Computed properties of Ge4BiSb3Te10 (Pm)

This crystal was built from Ge2Sb2Te5 (Cm) by replacing 25% of the Sb by Bi in an ordered pattern.

How was it computed?
We optimised the atoms and lattice with plane-wave PBE in VASP, keeping the symmetry. We then ran the hybrid HSE06@PBE (GPAW) on the result. For comparison we relaxed it with the machine-learned potential PET-OMat-S.

Computing times, on virtual CPUs of a shared server
Method | k-points | One run
PBE (VASP) | 3×2×2 | not given
HSE06@PBE (GPAW) | 2×1×1 | 73 s on 4 CPUs
PET-OMat-S | n/a | under 1 s on 1 CPU
One run is the wall time to compute the 18-atom cell from scratch, at fixed geometry with those k-points, plus any analysis of its bands, orbitals and charges, which differs between methods.

In a related crystal, the band gap still moved on a denser k-mesh. The HSE06@PBE k-mesh misses a band edge, which was reached by a step of 0.41 eV along the PBE bands. Spin-orbit coupling is left out of the properties listed below, though the crystal holds Bi and Te. A review of the runs doubts the band gap, as the k-points may have missed a band edge, or a crossing of bands.

Where are the atoms?
Monoclinic, Pm (No. 6), with a = 9.778 Å, b = 6.021 Å, c = 10.060 Å, β = 91.8°
Ge 1a (0.518, 0, 0.4856), 1b (0.017, 1/2, 0.9940), 1a (0.713, 0, 0.0789), 1b (0.219, 1/2, 0.5779)
Bi 1a (0.899, 0, 0.6697)
Sb 1b (0.399, 1/2, 0.1729), 1a (0.108, 0, 0.3054), 1b (0.606, 1/2, 0.8042)
Te 1a (0.589, 0, 0.8120), 1b (0.092, 1/2, 0.3139), 1a (0.784, 0, 0.3954), 1b (0.284, 1/2, 0.9074), 1a (0.988, 0, 0.0148), 1b (0.492, 1/2, 0.5111), 1a (0.202, 0, 0.6041), 1b (0.693, 1/2, 0.1052), 1a (0.398, 0, 0.2196), 1b (0.898, 1/2, 0.7281)

What is known of its stability?
At 0 K, PET-OMat-S finds it unstable, with imaginary vibration at the zone centre (down to 67i cm⁻¹).

What does the calculation predict?
Property | Method and value
Band gap (eV) | PBE gives 0.22, HSE06@PBE gives 0.68
Formation energy (eV/atom) | PBE gives −0.089, PET-OMat-S gives −0.089
Volume per atom (Å³) | PBE gives 32.89, PET-OMat-S gives 32.81